Relaxed structures: MgZn3O4

Biaxial strain was applied to MgZn3O4 in the (0001) plane. Positive strain is tensile. The atoms and the rest of the lattice relaxed, so that the only stress is the imposed one.

MgZn3O4 (P3m1), relaxed in LDA (SIESTA):
{"group": "P3m1", "cell": {"a": 3.228, "c": 10.209}, "sites": [["Mg", "1b", "1/3", "2/3", 0.5033], ["O", "1b", "1/3", "2/3", 0.31], ["O", "1b", "1/3", "2/3", 0.808], ["O", "1c", "2/3", "1/3", 0.0582], ["O", "1c", "2/3", "1/3", 0.5582], ["Zn", "1b", "1/3", "2/3", 0.0007], ["Zn", "1c", "2/3", "1/3", 0.2507], ["Zn", "1c", "2/3", "1/3", 0.7502]]}

MgZn3O4 (P3m1), -1% biaxial strain in the (0001) plane, relaxed in LDA (SIESTA):
{"group": "P3m1", "cell": {"a": 3.196, "c": 10.329}, "sites": [["Mg", "1b", "1/3", "2/3", 0.502], ["O", "1b", "1/3", "2/3", 0.3115], ["O", "1b", "1/3", "2/3", 0.8096], ["O", "1c", "2/3", "1/3", 0.0597], ["O", "1c", "2/3", "1/3", 0.5595], ["Zn", "1b", "1/3", "2/3", 0.9992], ["Zn", "1c", "2/3", "1/3", 0.2492], ["Zn", "1c", "2/3", "1/3", 0.7487]]}

MgZn3O4 (P3m1), -0.5% biaxial strain in the (0001) plane, relaxed in r2SCAN (VASP):
{"group": "P3m1", "cell": {"a": 3.235, "c": 10.418}, "sites": [["Mg", "1b", "1/3", "2/3", 0.5021], ["O", "1b", "1/3", "2/3", 0.3125], ["O", "1b", "1/3", "2/3", 0.8091], ["O", "1c", "2/3", "1/3", 0.0598], ["O", "1c", "2/3", "1/3", 0.5581], ["Zn", "1b", "1/3", "2/3", 0.9996], ["Zn", "1c", "2/3", "1/3", 0.2499], ["Zn", "1c", "2/3", "1/3", 0.7482]]}

MgZn3O4 (P3m1), -0.5% biaxial strain in the (0001) plane, relaxed in PBEsol (Quantum ESPRESSO):
{"group": "P3m1", "cell": {"a": 3.232, "c": 10.403}, "sites": [["Mg", "1b", "1/3", "2/3", 0.5023], ["O", "1b", "1/3", "2/3", 0.3119], ["O", "1b", "1/3", "2/3", 0.8091], ["O", "1c", "2/3", "1/3", 0.0597], ["O", "1c", "2/3", "1/3", 0.5587], ["Zn", "1b", "1/3", "2/3", 0.9994], ["Zn", "1c", "2/3", "1/3", 0.2498], ["Zn", "1c", "2/3", "1/3", 0.7483]]}

MgZn3O4 (P3m1), -0.5% biaxial strain in the (0001) plane, relaxed in LDA (SIESTA):
{"group": "P3m1", "cell": {"a": 3.212, "c": 10.272}, "sites": [["Mg", "1b", "1/3", "2/3", 0.5026], ["O", "1b", "1/3", "2/3", 0.3108], ["O", "1b", "1/3", "2/3", 0.8088], ["O", "1c", "2/3", "1/3", 0.059], ["O", "1c", "2/3", "1/3", 0.5589], ["Zn", "1b", "1/3", "2/3", 0.9999], ["Zn", "1c", "2/3", "1/3", 0.2499], ["Zn", "1c", "2/3", "1/3", 0.7494]]}

MgZn3O4 (P3m1), +0.5% biaxial strain in the (0001) plane, relaxed in r2SCAN (VASP):
{"group": "P3m1", "cell": {"a": 3.268, "c": 10.312}, "sites": [["Mg", "1b", "1/3", "2/3", 0.5032], ["O", "1b", "1/3", "2/3", 0.3112], ["O", "1b", "1/3", "2/3", 0.8077], ["O", "1c", "2/3", "1/3", 0.0586], ["O", "1c", "2/3", "1/3", 0.5569], ["Zn", "1b", "1/3", "2/3", 0.0008], ["Zn", "1c", "2/3", "1/3", 0.2514], ["Zn", "1c", "2/3", "1/3", 0.7496]]}

MgZn3O4 (P3m1), +0.5% biaxial strain in the (0001) plane, relaxed in PBEsol (Quantum ESPRESSO):
{"group": "P3m1", "cell": {"a": 3.264, "c": 10.293}, "sites": [["Mg", "1b", "1/3", "2/3", 0.5035], ["O", "1b", "1/3", "2/3", 0.3105], ["O", "1b", "1/3", "2/3", 0.8077], ["O", "1c", "2/3", "1/3", 0.0583], ["O", "1c", "2/3", "1/3", 0.5576], ["Zn", "1b", "1/3", "2/3", 0.0008], ["Zn", "1c", "2/3", "1/3", 0.2511], ["Zn", "1c", "2/3", "1/3", 0.7498]]}

MgZn3O4 (P3m1), +0.5% biaxial strain in the (0001) plane, relaxed in LDA (SIESTA):
{"group": "P3m1", "cell": {"a": 3.244, "c": 10.145}, "sites": [["Mg", "1b", "1/3", "2/3", 0.504], ["O", "1b", "1/3", "2/3", 0.3093], ["O", "1b", "1/3", "2/3", 0.8072], ["O", "1c", "2/3", "1/3", 0.0574], ["O", "1c", "2/3", "1/3", 0.5575], ["Zn", "1b", "1/3", "2/3", 0.0015], ["Zn", "1c", "2/3", "1/3", 0.2514], ["Zn", "1c", "2/3", "1/3", 0.751]]}

MgZn3O4 (P3m1), +1% biaxial strain in the (0001) plane, relaxed in LDA (SIESTA):
{"group": "P3m1", "cell": {"a": 3.26, "c": 10.078}, "sites": [["Mg", "1b", "1/3", "2/3", 0.5048], ["O", "1b", "1/3", "2/3", 0.3084], ["O", "1b", "1/3", "2/3", 0.8064], ["O", "1c", "2/3", "1/3", 0.0565], ["O", "1c", "2/3", "1/3", 0.5568], ["Zn", "1b", "1/3", "2/3", 0.0023], ["Zn", "1c", "2/3", "1/3", 0.2523], ["Zn", "1c", "2/3", "1/3", 0.7519]]}

MgZn3O4 (P3m1), +1% biaxial strain in the (0001) plane, other dimensions held, relaxed in r2SCAN (VASP):
{"group": "P3m1", "cell": {"a": 3.284, "c": 10.365}, "sites": [["Mg", "1b", "1/3", "2/3", 0.5032], ["O", "1b", "1/3", "2/3", 0.3111], ["O", "1b", "1/3", "2/3", 0.8077], ["O", "1c", "2/3", "1/3", 0.0585], ["O", "1c", "2/3", "1/3", 0.5571], ["Zn", "1b", "1/3", "2/3", 0.0008], ["Zn", "1c", "2/3", "1/3", 0.2513], ["Zn", "1c", "2/3", "1/3", 0.7497]]}

MgZn3O4 (P3m1), +1% biaxial strain in the (0001) plane, other dimensions held, relaxed in PBEsol (Quantum ESPRESSO):
{"group": "P3m1", "cell": {"a": 3.281, "c": 10.352}, "sites": [["Mg", "1b", "1/3", "2/3", 0.5035], ["O", "1b", "1/3", "2/3", 0.3104], ["O", "1b", "1/3", "2/3", 0.8079], ["O", "1c", "2/3", "1/3", 0.0583], ["O", "1c", "2/3", "1/3", 0.5578], ["Zn", "1b", "1/3", "2/3", 0.0007], ["Zn", "1c", "2/3", "1/3", 0.2509], ["Zn", "1c", "2/3", "1/3", 0.7498]]}

MgZn3O4 (P3m1), +1% biaxial strain in the (0001) plane, other dimensions held, relaxed in LDA (SIESTA):
{"group": "P3m1", "cell": {"a": 3.26, "c": 10.209}, "sites": [["Mg", "1b", "1/3", "2/3", 0.5039], ["O", "1b", "1/3", "2/3", 0.3092], ["O", "1b", "1/3", "2/3", 0.8075], ["O", "1c", "2/3", "1/3", 0.0575], ["O", "1c", "2/3", "1/3", 0.5579], ["Zn", "1b", "1/3", "2/3", 0.0013], ["Zn", "1c", "2/3", "1/3", 0.2511], ["Zn", "1c", "2/3", "1/3", 0.751]]}
